Relaxed structures: Rb2WO4

One point defect at a time was put into Rb2WO4: O vacancy (site 1 of 3); O vacancy (site 2 of 3). The perfect cell has 28 atoms. Its lattice was held, and the atoms relaxed.

Rb2WO4 (P-1), relaxed in PBEsol (VASP):
{"group": "P-1", "cell": {"a": 6.268, "b": 7.128, "c": 7.843, "alpha": 113.1, "beta": 90.0, "gamma": 116.08}, "sites": [["O", "2i", 0.0898, 0.1797, 0.3552], ["O", "2i", 0.092, 0.7165, 0.9229], ["O", "2i", 0.3276, 0.655, 0.3759], ["O", "2i", 0.3753, 0.2834, 0.0771], ["Rb", "2i", 0.1565, 0.3128, 0.7463], ["Rb", "2i", 0.489, 0.9779, 0.7631], ["W", "2i", 0.1743, 0.3488, 0.2231]]}

A neutral O vacancy (site 1 of 3) in Rb2WO4 (P-1), 28-atom cell, relaxed in PBEsol (VASP):
27
Lattice="7.1278 0.0004 0.0009 1.2946 4.123 7.0555 -0.3215 -7.1358 7.0546" pbc="T T T"
W 1.293 0.586 1.538
Rb 4.513 -1.213 1.747
O 7.054 -0.098 2.481
O 2.622 1.167 2.597
O 5.884 2.508 4.441
O 1.383 -2.745 4.484
O 4.062 -1.466 4.551
Rb 6.581 -0.222 5.213
Rb 3.297 1.635 5.32
Rb 5.954 -3.941 5.411
W 2.684 -2.075 5.525
O 4.769 -6.544 6.502
O 1.979 -0.742 6.501
O 3.259 -3.394 6.595
O 0.417 -5.164 7.597
O 4.893 0.489 7.557
O 3.274 3.421 7.555
O 6.098 -2.168 7.693
Rb 4.852 -4.645 8.739
W 5.417 -0.821 8.662
Rb 2.162 0.979 8.815
Rb 1.486 -2.806 8.887
O 3.985 -1.373 9.599
O 6.721 -0.142 9.697
O 1.218 -3.245 11.644
W 6.701 -3.504 12.292
Rb 3.504 -1.646 12.346

A neutral O vacancy (site 2 of 3) in Rb2WO4 (P-1), 28-atom cell, relaxed in PBEsol (VASP):
27
Lattice="7.1278 0.0004 0.0009 1.2946 4.123 7.0555 -0.3215 -7.1358 7.0546" pbc="T T T"
W 1.104 0.533 1.418
Rb 4.573 -1.342 1.777
O 6.981 -0.07 2.534
O 1.461 -2.827 4.417
O 4.065 -1.378 4.528
Rb 6.611 -0.237 5.266
Rb 6.073 -4.028 5.391
Rb 3.254 1.612 5.41
W 2.733 -2.124 5.474
O 4.811 -6.469 6.486
O 3.376 -3.446 6.498
O 1.976 -0.874 6.514
O 7.646 2.095 6.517
O 6.088 -2.147 7.607
O 4.758 0.458 7.59
O 3.431 3.468 7.642
O 0.503 -5.044 7.659
W 5.351 -0.875 8.63
Rb 4.852 -4.58 8.71
Rb 1.451 -2.7 8.85
Rb 2.071 0.987 8.753
O 3.985 -1.568 9.565
O 6.633 -0.219 9.707
O 5.505 -4.254 11.465
O 1.091 -3.046 11.607
Rb 3.612 -1.716 12.344
W 6.813 -3.66 12.547
